Crystal record: ZrMoMnOs (I-4m2)

The starting structure is that of Ta2MnOs (Fm-3m), with Ta replaced by equal parts of Zr and Mo in one ordered arrangement.

Structure relaxed by PBE in the program VASP. Also run on that structure: r2SCAN (VASP). Relaxed separately: the machine-learned potential PET-OMat-S.

Computing times, on virtual CPUs of a shared server
Method | k-points | One run
PBE (VASP) | 9×9×6 | 1.9 min on 16 CPUs
r2SCAN (VASP) | 9×9×6 | 4.5 min on 8 CPUs
PET-OMat-S | n/a | under 1 s on 1 CPU
One run is the wall time to compute the 8-atom cell from scratch, at fixed geometry with those k-points, plus any analysis of its bands, orbitals and charges, which differs between methods.

The relaxed crystal lies within 0.1 Å of the higher symmetry F-43m. In a test of crystals so near a higher symmetry, about one in twenty had stopped over 1 meV per atom short of its minimum. The density of states is a broadened average over interpolated bands, and can be 20% or more from the value at the Fermi level itself. The formation energy's elemental references include antiferromagnetic fcc Mn. Bulk ZrMoMnOs was computed with one antiparallel order, which can lower its symmetry. At its relaxed geometry under PBE, the parallel order ends about 40 meV per magnetic atom higher, and no other order was tried.

The crystal is tetragonal (I-4m2). Its 8-atom cell in extended XYZ format, in Å:
8
Lattice="0 3.1633 3.1633 0 -3.1633 3.1633 6.282 0 0" pbc="T T T"
Mn 3.141 0 0
Mn 0 0 3.163
Zr 4.711 1.582 1.582
Zr 1.57 -1.582 1.582
Mo 1.57 1.582 1.582
Mo 4.711 -1.582 1.582
Os 0 0 0
Os 3.141 0 3.163

Method | Formation energy (eV/atom) | Volume per atom (Å³) | Bulk modulus (GPa) | Density of states within 0.4 eV of E_F (states/eV per atom)
PBE | −0.052 | 15.71 | n/a | 0.93
PET-OMat-S | −0.073 | 15.65 | 189 | n/a
r2SCAN | n/a | n/a | n/a | 0.80

It has no band gap in PBE, and the states at the Fermi level are mainly Mn d and Mo d.

At 0 K, PET-OMat-S finds no imaginary vibration in a supercell of 64 atoms.